Relaxed structures: Sb4SSe3Te2

In Sb4SSe3Te2, every Sb atom was replaced by In or Bi. Each began in the structure of Sb4SSe3Te2, and the atoms and the lattice relaxed within its symmetry.

Sb4SSe3Te2 (R3m), relaxed in rVV10:
{"group": "R3m", "cell": {"a": 4.193, "c": 58.147}, "sites": [["S", "3a", 0, 0, 0.6077], ["Sb", "3a", 0, 0, 0.1974], ["Sb", "3a", 0, 0, 0.2973], ["Sb", "3a", 0, 0, 0.7034], ["Sb", "3a", 0, 0, 0.7993], ["Se", "3a", 0, 0, 0.1062], ["Se", "3a", 0, 0, 0.3963], ["Se", "3a", 0, 0, 0.4978], ["Te", "3a", 0, 0, 0.8948], ["Te", "3a", 0, 0, 0.9998]]}

Sb4SSe3Te2 (R3m), relaxed in HSE06+D3(BJ):
{"group": "R3m", "cell": {"a": 4.029, "c": 56.629}, "sites": [["S", "3a", 0, 0, 0.3924], ["Sb", "3a", 0, 0, 0.2003], ["Sb", "3a", 0, 0, 0.2971], ["Sb", "3a", 0, 0, 0.7025], ["Sb", "3a", 0, 0, 0.8028], ["Se", "3a", 0, 0, 0.502], ["Se", "3a", 0, 0, 0.6039], ["Se", "3a", 0, 0, 0.8936], ["Te", "3a", 0, 0, 0.0003], ["Te", "3a", 0, 0, 0.1051]]}

In4SSe3Te2 (R3m), relaxed in rVV10:
{"group": "R3m", "cell": {"a": 4.105, "c": 57.103}, "sites": [["In", "3a", 0, 0, 0.2017], ["In", "3a", 0, 0, 0.2963], ["In", "3a", 0, 0, 0.7029], ["In", "3a", 0, 0, 0.803], ["S", "3a", 0, 0, 0.3903], ["Se", "3a", 0, 0, 0.5016], ["Se", "3a", 0, 0, 0.606], ["Se", "3a", 0, 0, 0.8917], ["Te", "3a", 0, 0, 0.1068], ["Te", "3a", 0, 0, 0.9997]]}

In4SSe3Te2 (R3m), relaxed in HSE06+D3(BJ):
{"group": "R3m", "cell": {"a": 3.972, "c": 55.468}, "sites": [["In", "3a", 0, 0, 0.2013], ["In", "3a", 0, 0, 0.2969], ["In", "3a", 0, 0, 0.7027], ["In", "3a", 0, 0, 0.8027], ["S", "3a", 0, 0, 0.3899], ["Se", "3a", 0, 0, 0.5016], ["Se", "3a", 0, 0, 0.6067], ["Se", "3a", 0, 0, 0.8912], ["Te", "3a", 0, 0, 0.1071], ["Te", "3a", 0, 0, 0.9999]]}

Bi4SSe3Te2 (R3m), relaxed in rVV10:
{"group": "R3m", "cell": {"a": 4.298, "c": 58.676}, "sites": [["Bi", "3a", 0, 0, 0.2011], ["Bi", "3a", 0, 0, 0.2962], ["Bi", "3a", 0, 0, 0.7032], ["Bi", "3a", 0, 0, 0.8021], ["S", "3a", 0, 0, 0.393], ["Se", "3a", 0, 0, 0.5021], ["Se", "3a", 0, 0, 0.6032], ["Se", "3a", 0, 0, 0.8943], ["Te", "3a", 0, 0, 0.0003], ["Te", "3a", 0, 0, 0.1045]]}

Bi4SSe3Te2 (R3m), relaxed in HSE06+D3(BJ):
{"group": "R3m", "cell": {"a": 4.147, "c": 57.206}, "sites": [["Bi", "3a", 0, 0, 0.2009], ["Bi", "3a", 0, 0, 0.2965], ["Bi", "3a", 0, 0, 0.7031], ["Bi", "3a", 0, 0, 0.8021], ["S", "3a", 0, 0, 0.393], ["Se", "3a", 0, 0, 0.502], ["Se", "3a", 0, 0, 0.6035], ["Se", "3a", 0, 0, 0.8942], ["Te", "3a", 0, 0, 0.0003], ["Te", "3a", 0, 0, 0.1044]]}

In4SSe3Te2 (R3m), held on the lattice of Sb4SSe3Te2, relaxed in rVV10:
{"group": "R3m", "cell": {"a": 4.193, "c": 58.082}, "sites": [["In", "3a", 0, 0, 0.1967], ["In", "3a", 0, 0, 0.2975], ["In", "3a", 0, 0, 0.7034], ["In", "3a", 0, 0, 0.7987], ["S", "3a", 0, 0, 0.6111], ["Se", "3a", 0, 0, 0.1095], ["Se", "3a", 0, 0, 0.3928], ["Se", "3a", 0, 0, 0.4983], ["Te", "3a", 0, 0, 0.0004], ["Te", "3a", 0, 0, 0.8916]]}

In4SSe3Te2 (R3m), held on the lattice of Sb4SSe3Te2, relaxed in HSE06+D3(BJ):
{"group": "R3m", "cell": {"a": 4.028, "c": 56.665}, "sites": [["In", "3a", 0, 0, 0.2007], ["In", "3a", 0, 0, 0.2975], ["In", "3a", 0, 0, 0.7022], ["In", "3a", 0, 0, 0.8031], ["S", "3a", 0, 0, 0.3885], ["Se", "3a", 0, 0, 0.5016], ["Se", "3a", 0, 0, 0.6081], ["Se", "3a", 0, 0, 0.8898], ["Te", "3a", 0, 0, 0.1085], ["Te", "3a", 0, 0, 0.9999]]}
